Relaxed structures: Nb2NiAs

Films of Nb2NiAs with (010) faces were cut to different thicknesses. Each has the bulk's composition, and bare surfaces. Indices refer to the conventional cell of the ordered crystal (P21/m). The in-plane lattice was held at the bulk's, and all atoms relaxed.

The (010) surface of Nb2NiAs (P21/m), 3.6 Å film, relaxed in r2SCAN (VASP):
8
Lattice="7.0776 -0.0018 0 -1.7381 4.8114 0 0 0 14.7987" pbc="T T F"
As 4.626 2.863 6.118
Nb -0.214 0.605 6.352
Ni 0.059 3.335 6.82
Nb 2.837 1.111 7.131
Nb 2.502 3.698 7.667
Ni 5.281 1.475 7.979
Nb 5.554 4.204 8.447
As 0.714 1.946 8.681

The (010) surface of Nb2NiAs (P21/m), 3.6 Å film, relaxed in PBEsol (VASP):
8
Lattice="7.0149 0.0007 0 -1.721 4.7776 0 0 0 14.7987" pbc="T T F"
As 4.617 2.796 6.162
Nb 6.754 0.588 6.367
Ni 0.059 3.332 6.727
Nb 2.821 1.082 7.166
Nb 2.473 3.696 7.633
Ni 5.235 1.446 8.071
Nb -1.46 4.19 8.432
As 0.677 1.982 8.637

The (010) surface of Nb2NiAs (P21/m), 5.4 Å film, relaxed in r2SCAN (VASP):
12
Lattice="7.0776 -0.0018 0 -1.7381 4.8114 0 0 0 16.5975" pbc="T T F"
As 4.556 2.87 6.195
Ni 0.915 3.35 6.602
Nb 6.136 0.714 6.703
Nb 2.658 1.046 6.818
As 0.733 1.741 8.299
Ni 4.457 1.863 8.299
Nb -0.936 3.858 8.299
Nb 2.774 3.925 8.299
Nb 2.658 1.046 9.78
Nb 6.136 0.714 9.894
Ni 0.915 3.35 9.995
As 4.556 2.87 10.402

The (010) surface of Nb2NiAs (P21/m), 5.4 Å film, relaxed in PBEsol (VASP):
12
Lattice="7.0149 0.0007 0 -1.721 4.7776 0 0 0 16.5975" pbc="T T F"
As 4.504 2.908 6.224
Ni 0.885 3.262 6.55
Nb 6.088 0.764 6.719
Nb 2.652 0.999 6.803
As 0.772 1.721 8.299
Ni 4.412 1.862 8.299
Nb -0.894 3.82 8.299
Nb 2.705 3.904 8.299
Nb 2.652 0.999 9.795
Nb 6.088 0.764 9.878
Ni 0.885 3.262 10.048
As 4.504 2.908 10.373

The (010) surface of Nb2NiAs (P21/m), 7.2 Å film, relaxed in r2SCAN (VASP):
16
Lattice="7.0776 -0.0018 0 -1.7381 4.8114 0 0 0 18.3962" pbc="T T F"
As 4.551 2.882 6.278
Ni 0.813 3.238 6.475
Nb 2.809 0.905 6.725
Nb 6.099 0.711 6.764
As 0.912 1.632 8.212
Nb -0.865 3.786 8.249
Nb 2.704 3.898 8.19
Ni 4.427 1.753 8.416
Ni 0.913 3.057 9.981
Nb 6.204 1.024 10.147
Nb 2.636 0.912 10.206
As 4.427 3.178 10.184
Nb -0.76 4.098 11.632
Nb 2.531 3.905 11.671
Ni 4.526 1.571 11.921
As 0.788 1.927 12.118

The (010) surface of Nb2NiAs (P21/m), 7.2 Å film, relaxed in PBEsol (VASP):
16
Lattice="7.0149 0.0007 0 -1.721 4.7776 0 0 0 18.3962" pbc="T T F"
As 4.491 2.873 6.292
Ni 0.801 3.165 6.464
Nb 2.751 0.873 6.719
Nb 6.062 0.733 6.775
As 0.909 1.628 8.246
Nb 2.662 3.864 8.195
Nb -0.851 3.768 8.256
Ni 4.38 1.726 8.396
Ni 0.914 3.052 10
Nb 6.145 1.011 10.14
Nb 2.632 0.915 10.201
As 4.385 3.151 10.15
Nb -0.768 4.046 11.622
Nb 2.543 3.905 11.677
Ni 4.493 1.614 11.932
As 0.803 1.906 12.105
